Relaxed structures: ZnAlNO

In ZnAlNO, one N atom in 8 was replaced by C or As. All runs used one cell of 32 atoms, in which the atoms and the lattice relaxed.

C substituting for N in ZnAlNO (Pca21), 1 in 8, spin-polarized, relaxed in HSE06:
32
Lattice="-5.5311 -0.0034 -5.164 5.4445 0.0232 -5.0709 -0.0586 -6.3562 -5.1052" pbc="T T T"
O 0.257 -5.506 -13.294
Al -0.588 -3.995 -12.783
N -0.64 -3.863 -10.906
O -3.214 -5.456 -10.735
O 2.28 -5.452 -10.695
Zn 0.31 -5.459 -10.232
Al -2.392 -3.902 -10.235
Al 3.122 -3.916 -10.175
Al 0.379 -2.42 -10.235
N -2.291 -3.86 -8.36
N 0.47 -2.477 -8.354
N 3.202 -3.887 -8.299
O 0.297 -5.426 -8.188
O -2.428 -0.877 -8.181
Zn -3.231 -5.455 -7.683
Al -0.546 -3.904 -7.694
Al 2.21 -2.423 -7.652
Zn -0.478 -0.891 -7.708
Zn 2.247 -5.47 -7.629
Al -3.237 -2.412 -7.609
N -0.607 -3.889 -5.827
N -3.295 -2.477 -5.753
N 2.129 -2.467 -5.763
O -0.442 -0.849 -5.676
O 5.073 -0.866 -5.573
Al 0.341 -2.41 -5.178
Zn 0.347 -5.457 -5.108
Zn -2.379 -0.866 -5.098
Zn 3.09 -0.886 -5.078
C 0.5 -2.466 -3.215
O -2.396 -0.887 -3.049
Zn -0.406 -0.812 -2.575

C substituting for N in ZnAlNO (Pca21), 1 in 8, spin-polarized, relaxed in PBEsol:
32
Lattice="-5.5334 -0.0022 -5.1653 5.4405 0.0142 -5.0654 -0.0558 -6.3417 -5.108" pbc="T T T"
O 0.263 -5.508 -13.301
Al -0.592 -3.992 -12.788
N -0.638 -3.865 -10.903
O -3.222 -5.459 -10.745
O 2.266 -5.459 -10.701
Zn 0.308 -5.45 -10.231
Al -2.396 -3.904 -10.234
Al 3.114 -3.923 -10.17
Al 0.376 -2.41 -10.237
N -2.288 -3.865 -8.359
N 0.464 -2.468 -8.351
N 3.189 -3.893 -8.29
O 0.305 -5.427 -8.195
O -2.42 -0.866 -8.193
Zn -3.233 -5.44 -7.685
Al -0.543 -3.905 -7.689
Zn -0.481 -0.897 -7.703
Zn 2.243 -5.47 -7.627
Al -3.241 -2.407 -7.62
Al 2.205 -2.414 -7.649
N -0.601 -3.89 -5.819
N -3.288 -2.464 -5.754
N 2.132 -2.458 -5.753
O -0.449 -0.839 -5.679
O 5.059 -0.857 -5.573
Al 0.339 -2.404 -5.159
Zn 0.349 -5.446 -5.108
Zn -2.379 -0.868 -5.096
Zn 3.09 -0.888 -5.076
C 0.496 -2.443 -3.197
O -2.396 -0.867 -3.055
Zn -0.405 -0.827 -2.58

C substituting for N in ZnAlNO (Pca21), 1 in 8, spin-polarized, relaxed in r2SCAN:
32
Lattice="-5.5262 -0.0021 -5.1628 5.4367 0.0187 -5.0665 -0.0566 -6.3453 -5.1045" pbc="T T T"
O 0.259 -5.5 -13.293
Al -0.59 -3.99 -12.779
N -0.637 -3.86 -10.902
O -3.212 -5.451 -10.735
O 2.273 -5.45 -10.693
Zn 0.308 -5.454 -10.23
Al -2.388 -3.899 -10.229
Al 3.117 -3.917 -10.167
Al 0.379 -2.414 -10.229
N -2.287 -3.857 -8.356
N 3.193 -3.885 -8.291
N 0.467 -2.473 -8.348
O 0.3 -5.419 -8.189
O -2.424 -0.874 -8.183
Zn -3.226 -5.448 -7.684
Al -0.545 -3.901 -7.686
Zn -0.478 -0.89 -7.706
Zn 2.243 -5.469 -7.628
Al -3.238 -2.409 -7.609
Al 2.204 -2.419 -7.645
N -0.603 -3.885 -5.821
N -3.288 -2.471 -5.75
N 2.128 -2.464 -5.756
O -0.444 -0.847 -5.677
O 5.063 -0.865 -5.57
Al 0.341 -2.407 -5.166
Zn 0.348 -5.452 -5.11
Zn -2.377 -0.863 -5.098
Zn 3.086 -0.884 -5.078
C 0.496 -2.451 -3.205
O -2.394 -0.88 -3.05
Zn -0.404 -0.816 -2.579

As substituting for N in ZnAlNO (Pca21), 1 in 8, relaxed in HSE06:
32
Lattice="-5.5914 0.004 -5.2264 5.5747 0.0011 -5.2086 -0.0067 -6.3816 -5.2144" pbc="T T T"
O 0.354 -5.492 -13.556
Al -0.647 -4.132 -12.905
N -0.571 -3.954 -11.044
O -3.188 -5.487 -10.918
O 2.41 -5.511 -10.935
Al 0.489 -2.464 -10.455
Zn 0.414 -5.561 -10.4
Al 3.295 -3.991 -10.392
Al -2.347 -3.934 -10.413
N 3.28 -4.006 -8.503
N -2.223 -3.886 -8.522
N 0.575 -2.529 -8.544
O 0.361 -5.463 -8.353
O -2.312 -0.869 -8.312
Zn -0.351 -0.893 -7.981
Al -0.467 -3.95 -7.902
Al 2.345 -2.47 -7.896
Zn 2.293 -5.563 -7.782
Zn -3.283 -5.408 -7.798
Al -3.003 -2.413 -7.666
N -0.572 -3.939 -6.018
N 2.291 -2.515 -6.014
O -0.393 -0.861 -5.943
N -3.258 -2.501 -5.81
Al 0.462 -2.427 -5.603
O 5.178 -0.872 -5.557
Zn 0.434 -5.432 -5.169
Zn -2.313 -0.864 -5.17
Zn 3.136 -0.939 -5.14
As 0.471 -2.288 -3.301
O -2.541 -0.824 -3.128
Zn -0.693 -0.59 -2.34

As substituting for N in ZnAlNO (Pca21), 1 in 8, relaxed in PBEsol:
32
Lattice="-5.579 0.0045 -5.2261 5.5647 -0.005 -5.2107 -0.0018 -6.368 -5.2187" pbc="T T T"
O 0.375 -5.495 -13.572
Al -0.635 -4.141 -12.906
N -0.561 -3.958 -11.042
O -3.183 -5.49 -10.932
O 2.4 -5.515 -10.947
Al 0.491 -2.458 -10.462
Zn 0.418 -5.554 -10.4
Al 3.294 -3.996 -10.393
Al -2.341 -3.934 -10.414
N 3.274 -4.012 -8.503
N -2.221 -3.886 -8.523
N 0.576 -2.521 -8.547
O 0.375 -5.467 -8.363
O -2.299 -0.855 -8.327
Zn -0.344 -0.899 -7.984
Al -0.46 -3.951 -7.906
Al 2.35 -2.465 -7.901
Zn 2.294 -5.557 -7.783
Zn -3.266 -5.393 -7.795
Al -2.993 -2.403 -7.666
N -0.563 -3.943 -6.018
N 2.296 -2.505 -6.015
O -0.403 -0.847 -5.949
N -3.242 -2.489 -5.806
Al 0.463 -2.417 -5.605
O 5.159 -0.863 -5.559
Zn 0.439 -5.42 -5.174
Zn -2.306 -0.862 -5.169
Zn 3.126 -0.941 -5.142
As 0.461 -2.27 -3.299
O -2.532 -0.806 -3.139
Zn -0.7 -0.583 -2.33

As substituting for N in ZnAlNO (Pca21), 1 in 8, relaxed in r2SCAN:
32
Lattice="-5.5817 0.005 -5.225 5.5653 -0.0023 -5.2074 -0.004 -6.3716 -5.2145" pbc="T T T"
O 0.362 -5.487 -13.559
Al -0.642 -4.132 -12.903
N -0.566 -3.953 -11.043
O -3.181 -5.483 -10.921
O 2.405 -5.509 -10.937
Al 0.492 -2.463 -10.45
Zn 0.414 -5.557 -10.398
Al 3.292 -3.991 -10.388
Al -2.339 -3.932 -10.409
N 3.274 -4.005 -8.5
N -2.22 -3.88 -8.519
N 0.574 -2.527 -8.543
O 0.364 -5.456 -8.355
O -2.303 -0.863 -8.316
Zn -0.345 -0.894 -7.984
Al -0.466 -3.945 -7.896
Al 2.341 -2.469 -7.892
Zn 2.291 -5.56 -7.784
Zn -3.272 -5.402 -7.798
Al -3.001 -2.405 -7.665
N -0.565 -3.936 -6.012
N 2.291 -2.511 -6.009
O -0.395 -0.857 -5.948
N -3.247 -2.496 -5.809
Al 0.464 -2.42 -5.591
O 5.168 -0.871 -5.555
Zn 0.437 -5.429 -5.173
Zn -2.308 -0.86 -5.172
Zn 3.131 -0.938 -5.141
As 0.462 -2.272 -3.294
O -2.539 -0.819 -3.133
Zn -0.698 -0.582 -2.335
